Relaxed structures: V4InC3

Biaxial strain was applied to V4InC3 in the (0001) plane. Positive strain is tensile. Indices refer to the conventional cell of the ordered crystal (P63/mmc). The atoms and the rest of the lattice relaxed, so that the only stress is the imposed one.

V4InC3 (P63/mmc), +1.5% biaxial strain in the (0001) plane, relaxed in PBE (Quantum ESPRESSO):
{"group": "P6_3/mmc", "cell": {"a": 3.005, "c": 23.21}, "sites": [["C", "2a", 0, 0, 0], ["C", "4f", "1/3", "2/3", 0.6044], ["In", "2c", "1/3", "2/3", 0.25], ["V", "4e", 0, 0, 0.1481], ["V", "4f", "1/3", "2/3", 0.0523]]}

V4InC3 (P63/mmc), +3% biaxial strain in the (0001) plane, relaxed in PBE (Quantum ESPRESSO):
{"group": "P6_3/mmc", "cell": {"a": 3.05, "c": 22.969}, "sites": [["C", "2a", 0, 0, 0], ["C", "4f", "1/3", "2/3", 0.6046], ["In", "2c", "1/3", "2/3", 0.25], ["V", "4e", 0, 0, 0.1475], ["V", "4f", "1/3", "2/3", 0.0517]]}

V4InC3 (P63/mmc), +4.5% biaxial strain in the (0001) plane, relaxed in PBE (Quantum ESPRESSO):
{"group": "P6_3/mmc", "cell": {"a": 3.094, "c": 22.709}, "sites": [["C", "2a", 0, 0, 0], ["C", "4f", "1/3", "2/3", 0.605], ["In", "2c", "1/3", "2/3", 0.25], ["V", "4e", 0, 0, 0.1468], ["V", "4f", "1/3", "2/3", 0.051]]}

V4InC3 (P63/mmc), +4.5% biaxial strain in the (0001) plane, other dimensions held, relaxed in PBE (Quantum ESPRESSO):
{"group": "P6_3/mmc", "cell": {"a": 3.094, "c": 23.414}, "sites": [["C", "2a", 0, 0, 0], ["C", "4f", "1/3", "2/3", 0.6038], ["In", "2c", "1/3", "2/3", 0.25], ["V", "4e", 0, 0, 0.1453], ["V", "4f", "1/3", "2/3", 0.0507]]}
